Relaxed structures: Ru4Co9Cu

The amount of Au in Ru4Co9Cu was varied, by putting it in place of one Ru atom (site 4 of 4) in cells of 56 and 14 atoms. In each cell the atoms and the lattice relaxed.

Au substituting for Ru (site 4 of 4) in Ru4Co9Cu (P3m1), 6.25% Au, spin-polarized, relaxed in PBEsol:
{"group": "P3m1", "cell": {"a": 5.14, "c": 28.116}, "sites": [["Au", "1a", 0, 0, 0.6062], ["Co", "1a", 0, 0, 0.4633], ["Co", "1a", 0, 0, 0.8922], ["Co", "1c", "2/3", "1/3", 0.1058], ["Co", "1c", "2/3", "1/3", 0.2503], ["Co", "1c", "2/3", "1/3", 0.3946], ["Co", "1c", "2/3", "1/3", 0.5331], ["Co", "1c", "2/3", "1/3", 0.6788], ["Co", "1c", "2/3", "1/3", 0.8252], ["Co", "1c", "2/3", "1/3", 0.9614], ["Co", "3d", 0.0002, 0.5001, 0.8924], ["Co", "3d", 0.1663, 0.3327, 0.8252], ["Co", "3d", 0.1667, 0.3334, 0.1058], ["Co", "3d", 0.1667, 0.3334, 0.9615], ["Co", "3d", 0.1669, 0.3337, 0.2504], ["Co", "3d", 0.167, 0.334, 0.3951], ["Co", "3d", 0.1702, 0.3404, 0.531], ["Co", "3d", 0.1713, 0.3425, 0.6813], ["Co", "3d", 0.5006, 0.0012, 0.4636], ["Cu", "1a", 0, 0, 0.7525], ["Cu", "3d", 0.5011, 0.0022, 0.7529], ["Ru", "1a", 0, 0, 0.0337], ["Ru", "1a", 0, 0, 0.1781], ["Ru", "1a", 0, 0, 0.3223], ["Ru", "3d", 0.0001, 0.5, 0.3225], ["Ru", "3d", 0.0016, 0.5008, 0.6073], ["Ru", "3d", 0.5, 0, 0.1781], ["Ru", "3d", 0.5, 0, 0.0338]]}

Au substituting for Ru (site 4 of 4) in Ru4Co9Cu (P3m1), 25% Au, spin-polarized, relaxed in PBEsol:
14
Lattice="2.5824 0 0 -1.2912 2.2364 0 0 0 28.4377" pbc="T T T"
Ru 0 1.491 0.985
Co 1.291 0.745 3.009
Ru 0 1.491 5.039
Co 1.291 0.745 7.067
Ru 0 1.491 9.091
Co 1.291 0.745 11.119
Co 0 1.491 13.056
Co 1.291 0.745 14.932
Au 0 1.491 17.245
Co 1.291 0.745 19.544
Cu 0 1.491 21.546
Co 1.291 0.745 23.577
Co 0 1.491 25.459
Co 1.291 0.745 27.396
